Relaxed structures: InGaSeTe

Biaxial strain was applied to InGaSeTe in the (001) plane. Positive strain is tensile. Indices refer to the conventional cell of the ordered crystal (Fmmm). On the tetragonal axes of the simpler crystal in which Se and Te aren't told apart, (001) is of the type {110}. The atoms and the rest of the lattice relaxed, so that the only stress is the imposed one.

InGaSeTe (Fmmm), unstable to distortion according to a learned potential, relaxed in r2SCAN (VASP):
{"group": "Fmmm", "cell": {"a": 6.585, "b": 11.757, "c": 11.889}, "sites": [["Ga", "8g", 0.2369, 0, 0.5], ["In", "8f", 0.25, 0.25, 0.25], ["Se", "8i", 0, 0, 0.3422], ["Te", "8h", 0, 0.17, 0]]}

InGaSeTe (Fmmm), unstable to distortion according to a learned potential, relaxed in RPBE (VASP):
{"group": "Fmmm", "cell": {"a": 6.747, "b": 12.165, "c": 12.298}, "sites": [["Ga", "8g", 0.2372, 0, 0.5], ["In", "8f", 0.25, 0.25, 0.25], ["Se", "8i", 0, 0, 0.3458], ["Te", "8h", 0, 0.1674, 0]]}

InGaSeTe (Fmmm), +0.75% biaxial strain in the (001) plane, relaxed in r2SCAN (VASP):
{"group": "Fmmm", "cell": {"a": 6.634, "b": 11.828, "c": 11.845}, "sites": [["Ga", "8g", 0.2367, 0, 0.5], ["In", "8f", 0.25, 0.25, 0.25], ["Se", "8h", 0, 0.158, 0.5], ["Te", "8i", 0, 0, 0.1684]]}

InGaSeTe (Fmmm), +0.75% biaxial strain in the (001) plane, relaxed in PBE (GPAW):
{"group": "Fmmm", "cell": {"a": 6.685, "b": 11.829, "c": 11.931}, "sites": [["Ga", "8g", 0.2377, 0, 0.5], ["In", "8f", 0.25, 0.25, 0.25], ["Se", "8i", 0, 0, 0.3408], ["Te", "8h", 0, 0.1712, 0]]}

InGaSeTe (Fmmm), +1.5% biaxial strain in the (001) plane, relaxed in r2SCAN (VASP):
{"group": "Fmmm", "cell": {"a": 6.684, "b": 11.765, "c": 11.933}, "sites": [["Ga", "8g", 0.2364, 0, 0.5], ["In", "8f", 0.25, 0.25, 0.25], ["Se", "8h", 0, 0.1582, 0.5], ["Te", "8i", 0, 0, 0.1668]]}

InGaSeTe (Fmmm), +1.5% biaxial strain in the (001) plane, relaxed in PBE (GPAW):
{"group": "Fmmm", "cell": {"a": 6.734, "b": 11.868, "c": 11.917}, "sites": [["Ga", "8g", 0.2374, 0, 0.5], ["In", "8f", 0.25, 0.25, 0.25], ["Se", "8h", 0, 0.1594, 0.5], ["Te", "8i", 0, 0, 0.1695]]}

InGaSeTe (Fmmm), +2.25% biaxial strain in the (001) plane, relaxed in r2SCAN (VASP):
{"group": "Fmmm", "cell": {"a": 6.733, "b": 11.703, "c": 12.021}, "sites": [["Ga", "8g", 0.2361, 0, 0.5], ["In", "8f", 0.25, 0.25, 0.25], ["Se", "8h", 0, 0.1585, 0.5], ["Te", "8i", 0, 0, 0.1652]]}

InGaSeTe (Fmmm), +2.25% biaxial strain in the (001) plane, relaxed in PBE (GPAW):
{"group": "Fmmm", "cell": {"a": 6.784, "b": 11.805, "c": 12.005}, "sites": [["Ga", "8g", 0.2371, 0, 0.5], ["In", "8f", 0.25, 0.25, 0.25], ["Se", "8h", 0, 0.1597, 0.5], ["Te", "8i", 0, 0, 0.1679]]}

InGaSeTe (Fmmm), +2.25% biaxial strain in the (001) plane, relaxed in RPBE (VASP):
{"group": "Fmmm", "cell": {"a": 6.899, "b": 12.128, "c": 12.441}, "sites": [["Ga", "8g", 0.2361, 0, 0.5], ["In", "8f", 0.25, 0.25, 0.25], ["Se", "8h", 0, 0.1547, 0.5], ["Te", "8i", 0, 0, 0.1623]]}

InGaSeTe (Fmmm), +2.25% biaxial strain in the (001) plane, other dimensions held, relaxed in r2SCAN (VASP):
{"group": "Fmmm", "cell": {"a": 6.733, "b": 11.889, "c": 12.021}, "sites": [["Ga", "8g", 0.2363, 0, 0.5], ["In", "8f", 0.25, 0.25, 0.25], ["Se", "8h", 0, 0.1562, 0.5], ["Te", "8i", 0, 0, 0.1655]]}

InGaSeTe (Fmmm), +2.25% biaxial strain in the (001) plane, other dimensions held, relaxed in PBE (GPAW):
{"group": "Fmmm", "cell": {"a": 6.784, "b": 11.995, "c": 12.005}, "sites": [["Ga", "8g", 0.2373, 0, 0.5], ["In", "8f", 0.25, 0.25, 0.25], ["Se", "8h", 0, 0.1573, 0.5], ["Te", "8i", 0, 0, 0.1681]]}
